Relaxed structures: Ga2TeSe

The amount of Cd in a sheet of Ga2TeSe was varied, by putting it in place of one Ga atom (next to 1 Ga and 3 Te) in cells of 36, 16 and 8 atoms. In each cell the atoms and the in-plane lattice relaxed.

Cd substituting for Ga (next to 1 Ga and 3 Te) in a sheet of Ga2TeSe, 5.56% Cd, relaxed in r2SCAN (VASP):
36
Lattice="0 11.7431 0 -10.1698 -5.8715 0 0 0 17.9108" pbc="T T F"
Te -3.443 2.049 6.326
Te -10.063 5.872 6.326
Te -3.443 9.694 6.326
Te -6.788 -3.9 6.544
Te -6.765 0 6.546
Te -6.788 3.9 6.544
Te -0.007 3.902 6.546
Te -3.373 5.872 6.544
Te -0.007 7.841 6.546
Ga -9.081 -3.981 7.861
Ga -5.572 -1.955 7.861
Ga -9.04 0 7.873
Cd -2.26 0 7.882
Ga -5.572 1.955 7.861
Ga -2.297 3.846 7.861
Ga -9.081 3.981 7.861
Ga -5.65 5.872 7.862
Ga -2.297 7.897 7.861
Ga -9.068 -3.966 10.308
Ga -5.591 -1.959 10.308
Ga -9.04 0 10.296
Ga -5.591 1.959 10.308
Ga -2.291 3.864 10.308
Ga -9.068 3.966 10.308
Ga -5.65 5.872 10.292
Ga -2.291 7.879 10.308
Ga -2.26 0 10.399
Se -6.783 -3.908 11.353
Se -6.766 0 11.357
Se -6.783 3.908 11.353
Se -0.007 3.902 11.357
Se -3.383 5.872 11.353
Se -0.007 7.841 11.357
Se -3.408 1.989 11.514
Se -10.133 5.872 11.514
Se -3.408 9.754 11.514

Cd substituting for Ga (next to 1 Ga and 3 Te) in a sheet of Ga2TeSe, 5.56% Cd, relaxed in PBEsol (GPAW):
36
Lattice="0 11.6543 0 -10.0929 -5.8272 0 0 0 17.9108" pbc="T T F"
Te -3.408 2.018 6.311
Te -10.005 5.827 6.311
Te -3.408 9.636 6.311
Te -6.74 -3.865 6.523
Te -6.711 0 6.521
Te -6.74 3.865 6.523
Te -0.009 3.869 6.521
Te -3.342 5.827 6.523
Te -0.009 7.785 6.521
Ga -9.018 -3.955 7.861
Ga -5.523 -1.937 7.861
Ga -8.971 0 7.865
Cd -2.243 0 7.871
Ga -5.523 1.937 7.861
Ga -2.281 3.81 7.861
Ga -9.018 3.955 7.861
Ga -5.607 5.827 7.857
Ga -2.281 7.845 7.861
Ga -9.002 -3.937 10.309
Ga -5.547 -1.942 10.309
Ga -8.971 0 10.292
Ga -5.547 1.942 10.309
Ga -2.272 3.832 10.309
Ga -9.002 3.937 10.309
Ga -5.607 5.827 10.29
Ga -2.272 7.822 10.309
Ga -2.243 0 10.374
Se -6.733 -3.877 11.38
Se -6.716 0 11.386
Se -6.733 3.877 11.38
Se -0.006 3.874 11.386
Se -3.355 5.827 11.38
Se -0.006 7.78 11.386
Se -3.377 1.964 11.536
Se -10.067 5.827 11.536
Se -3.377 9.69 11.536

Cd substituting for Ga (next to 1 Ga and 3 Te) in a sheet of Ga2TeSe, 12.5% Cd, relaxed in r2SCAN (VASP):
16
Lattice="0 7.7784 0 -6.7363 -3.8892 0 0 0 17.9108" pbc="T T F"
Te -3.41 2.017 6.329
Te -6.652 3.889 6.329
Te -3.41 5.761 6.329
Te 0 3.889 6.57
Ga -5.579 -2.005 7.854
Cd -2.245 0 7.929
Ga -5.579 2.005 7.854
Ga -2.315 3.889 7.854
Ga -5.582 -1.999 10.32
Ga -5.582 1.999 10.32
Ga -2.308 3.889 10.32
Ga -2.245 0 10.423
Se 0 3.889 11.3
Se -3.389 1.98 11.503
Se -6.695 3.889 11.503
Se -3.389 5.798 11.503

Cd substituting for Ga (next to 1 Ga and 3 Te) in a sheet of Ga2TeSe, 12.5% Cd, relaxed in PBEsol (GPAW):
16
Lattice="0 7.7017 0 -6.6698 -3.8508 0 0 0 17.9108" pbc="T T F"
Te -3.369 1.985 6.313
Te -6.601 3.851 6.313
Te -3.369 5.717 6.313
Te 0 3.851 6.547
Ga -5.521 -1.99 7.855
Cd -2.223 0 7.922
Ga -5.521 1.99 7.855
Ga -2.297 3.851 7.855
Ga -5.526 -1.981 10.318
Ga -5.526 1.981 10.318
Ga -2.287 3.851 10.318
Ga -2.223 0 10.401
Se 0 3.851 11.329
Se -3.352 1.955 11.528
Se -6.636 3.851 11.528
Se -3.352 5.747 11.528

Cd substituting for Ga (next to 1 Ga and 3 Te) in a sheet of Ga2TeSe, 25% Cd, relaxed in r2SCAN (VASP):
8
Lattice="-6.7576 0 0 0 -3.8701 0 0 0 17.9108" pbc="T T F"
Te -3.506 -1.935 6.139
Te -6.695 0 6.474
Ga -5.538 -1.935 7.839
Cd -2.378 0 7.91
Ga -5.541 -1.935 10.316
Ga -2.29 0 10.454
Se -6.698 0 11.389
Se -3.395 -1.935 11.6

Cd substituting for Ga (next to 1 Ga and 3 Te) in a sheet of Ga2TeSe, 25% Cd, relaxed in PBEsol (GPAW):
8
Lattice="-6.5614 0 0 0 -3.8081 0 0 0 17.9108" pbc="T T F"
Te -3.394 -1.904 6.071
Te -6.493 0 6.4
Ga -5.367 -1.904 7.877
Cd -2.343 0 7.908
Ga -5.369 -1.904 10.355
Ga -2.236 0 10.413
Se -6.518 0 11.445
Se -3.273 -1.904 11.651
